Relaxed structures: NiPS3

Biaxial strain was applied to NiPS3 in the (001) plane. Positive strain is tensile. Indices refer to the conventional cell of the ordered crystal (C2/m). The atoms and the rest of the lattice relaxed, so that the only stress is the imposed one.

NiPS3 (C2/m), -0.75% biaxial strain in the (001) plane, spin-polarized, relaxed in rVV10:
{"group": "C2/m", "cell": {"a": 5.829, "b": 10.099, "c": 6.639, "beta": 106.91}, "sites": [["Ni", "4g", 0, 0.3329, 0], ["P", "4i", 0.0583, 0, 0.1736], ["S", "4i", 0.2356, 0.5, 0.2427], ["S", "8j", 0.2466, 0.3275, 0.7566]]}

NiPS3 (C2/m), +0.75% biaxial strain in the (001) plane, spin-polarized, relaxed in rVV10:
{"group": "C2/m", "cell": {"a": 5.917, "b": 10.251, "c": 6.606, "beta": 107.3}, "sites": [["Ni", "4g", 0, 0.3329, 0], ["P", "4i", 0.0587, 0, 0.1744], ["S", "4i", 0.2382, 0.5, 0.2418], ["S", "8j", 0.2481, 0.3289, 0.7572]]}

NiPS3 (C2/m), +1.5% biaxial strain in the (001) plane, spin-polarized, relaxed in rVV10:
{"group": "C2/m", "cell": {"a": 5.961, "b": 10.328, "c": 6.591, "beta": 107.51}, "sites": [["Ni", "4g", 0, 0.3328, 0], ["P", "4i", 0.059, 0, 0.1749], ["S", "4i", 0.2396, 0.5, 0.2413], ["S", "8j", 0.2487, 0.3296, 0.7574]]}

NiPS3 (C2/m), +1.5% biaxial strain in the (001) plane, other dimensions held, spin-polarized, relaxed in rVV10:
{"group": "C2/m", "cell": {"a": 5.961, "b": 10.328, "c": 6.629, "beta": 107.35}, "sites": [["Ni", "4g", 0, 0.3329, 0], ["P", "4i", 0.0584, 0, 0.1738], ["S", "4i", 0.2391, 0.5, 0.2402], ["S", "8j", 0.2494, 0.3297, 0.7588]]}
